Relaxed structures: ScTaGa

In ScTaGa, one Ga atom in 8 was replaced by Si or Sn. All runs used one cell of 24 atoms, in which the atoms and the lattice relaxed.

ScTaGa (P4/nmm), relaxed in PBEsol:
{"group": "P4/nmm", "origin": 2, "cell": {"a": 3.893, "c": 7.468}, "sites": [["Ga", "2c", 0.25, 0.25, 0.732], ["Sc", "2c", 0.25, 0.25, 0.3431], ["Ta", "2a", 0.25, 0.75, 0]]}

ScTaGa (P4/nmm), relaxed in HSE06:
{"group": "P4/nmm", "origin": 2, "cell": {"a": 3.934, "c": 7.533}, "sites": [["Ga", "2c", 0.25, 0.25, 0.7339], ["Sc", "2c", 0.25, 0.25, 0.3409], ["Ta", "2a", 0.25, 0.75, 0]]}

ScTaGa (P4/nmm), relaxed in HSEsol:
{"group": "P4/nmm", "origin": 2, "cell": {"a": 3.9, "c": 7.476}, "sites": [["Ga", "2c", 0.25, 0.25, 0.7339], ["Sc", "2c", 0.25, 0.25, 0.3416], ["Ta", "2a", 0.25, 0.75, 0]]}

Si substituting for Ga in ScTaGa (P4/nmm), 1 in 8, relaxed in r2SCAN:
{"group": "I4mm", "cell": {"a": 7.856, "c": 14.97}, "sites": [["Ga", "2a", 0, 0, 0.8655], ["Ga", "4b", 0, 0.5, 0.3657], ["Ga", "8c", 0.2495, 0.2495, 0.1335], ["Sc", "2a", 0, 0, 0.1714], ["Sc", "2a", 0, 0, 0.6713], ["Sc", "4b", 0, 0.5, 0.1707], ["Sc", "8c", 0.2483, 0.2483, 0.3294], ["Si", "2a", 0, 0, 0.3725], ["Ta", "8d", 0, 0.2499, 0.9996], ["Ta", "8d", 0, 0.2499, 0.4991]]}

Si substituting for Ga in ScTaGa (P4/nmm), 1 in 8, relaxed in PBEsol:
{"group": "I4mm", "cell": {"a": 7.786, "c": 14.862}, "sites": [["Ga", "2a", 0, 0, 0.865], ["Ga", "4b", 0, 0.5, 0.3653], ["Ga", "8c", 0.2495, 0.2495, 0.134], ["Sc", "2a", 0, 0, 0.1729], ["Sc", "2a", 0, 0, 0.6721], ["Sc", "4b", 0, 0.5, 0.1716], ["Sc", "8c", 0.2476, 0.2476, 0.3284], ["Si", "2a", 0, 0, 0.3716], ["Ta", "8d", 0, 0.2498, 0.9997], ["Ta", "8d", 0, 0.2499, 0.499]]}

Si substituting for Ga in ScTaGa (P4/nmm), 1 in 8, relaxed in HSE06:
{"group": "I4mm", "cell": {"a": 7.874, "c": 14.975}, "sites": [["Ga", "2a", 0, 0, 0.8659], ["Ga", "4b", 0, 0.5, 0.3661], ["Ga", "8c", 0.2494, 0.2494, 0.133], ["Sc", "2a", 0, 0, 0.1711], ["Sc", "2a", 0, 0, 0.671], ["Sc", "4b", 0, 0.5, 0.1702], ["Sc", "8c", 0.2481, 0.2481, 0.3299], ["Si", "2a", 0, 0, 0.3733], ["Ta", "8d", 0, 0.2499, 0.4991], ["Ta", "8d", 0, 0.2499, 0.9995]]}

Si substituting for Ga in ScTaGa (P4/nmm), 1 in 8, relaxed in HSEsol:
{"group": "I4mm", "cell": {"a": 7.807, "c": 14.863}, "sites": [["Ga", "2a", 0, 0, 0.866], ["Ga", "4b", 0, 0.5, 0.3661], ["Ga", "8c", 0.2494, 0.2494, 0.133], ["Sc", "2a", 0, 0, 0.1715], ["Sc", "2a", 0, 0, 0.6713], ["Sc", "4b", 0, 0.5, 0.1706], ["Sc", "8c", 0.2483, 0.2483, 0.3295], ["Si", "2a", 0, 0, 0.3729], ["Ta", "8d", 0, 0.2499, 0.9996], ["Ta", "8d", 0, 0.25, 0.4991]]}

Sn substituting for Ga in ScTaGa (P4/nmm), 1 in 8, relaxed in r2SCAN:
{"group": "I4mm", "cell": {"a": 7.903, "c": 15.086}, "sites": [["Ga", "2a", 0, 0, 0.8696], ["Ga", "4b", 0, 0.5, 0.3674], ["Ga", "8c", 0.2495, 0.2495, 0.6338], ["Sc", "2a", 0, 0, 0.1645], ["Sc", "2a", 0, 0, 0.6693], ["Sc", "4b", 0, 0.5, 0.1709], ["Sc", "8c", 0.2414, 0.2414, 0.8294], ["Sn", "2a", 0, 0, 0.3596], ["Ta", "8d", 0, 0.2506, 0.0008], ["Ta", "8d", 0, 0.2514, 0.5012]]}

Sn substituting for Ga in ScTaGa (P4/nmm), 1 in 8, relaxed in PBEsol:
{"group": "I4mm", "cell": {"a": 7.832, "c": 14.971}, "sites": [["Ga", "2a", 0, 0, 0.869], ["Ga", "4b", 0, 0.5, 0.367], ["Ga", "8c", 0.2495, 0.2495, 0.6343], ["Sc", "2a", 0, 0, 0.1651], ["Sc", "2a", 0, 0, 0.6707], ["Sc", "4b", 0, 0.5, 0.172], ["Sc", "8c", 0.2416, 0.2416, 0.8283], ["Sn", "2a", 0, 0, 0.3591], ["Ta", "8d", 0, 0.2506, 0.0007], ["Ta", "8d", 0, 0.2513, 0.5013]]}

Sn substituting for Ga in ScTaGa (P4/nmm), 1 in 8, relaxed in HSE06:
{"group": "I4mm", "cell": {"a": 7.92, "c": 15.088}, "sites": [["Ga", "2a", 0, 0, 0.87], ["Ga", "4b", 0, 0.5, 0.3677], ["Ga", "8c", 0.2495, 0.2495, 0.6333], ["Sc", "2a", 0, 0, 0.1645], ["Sc", "2a", 0, 0, 0.6689], ["Sc", "4b", 0, 0.5, 0.1705], ["Sc", "8c", 0.2418, 0.2418, 0.8298], ["Sn", "2a", 0, 0, 0.3603], ["Ta", "8d", 0, 0.2507, 0.0008], ["Ta", "8d", 0, 0.2512, 0.5011]]}

Sn substituting for Ga in ScTaGa (P4/nmm), 1 in 8, relaxed in HSEsol:
{"group": "I4mm", "cell": {"a": 7.852, "c": 14.973}, "sites": [["Ga", "2a", 0, 0, 0.87], ["Ga", "4b", 0, 0.5, 0.3677], ["Ga", "8c", 0.2496, 0.2496, 0.6334], ["Sc", "2a", 0, 0, 0.1647], ["Sc", "2a", 0, 0, 0.6693], ["Sc", "4b", 0, 0.5, 0.1709], ["Sc", "8c", 0.2417, 0.2417, 0.8294], ["Sn", "2a", 0, 0, 0.3602], ["Ta", "8d", 0, 0.2507, 0.0007], ["Ta", "8d", 0, 0.2513, 0.5011]]}
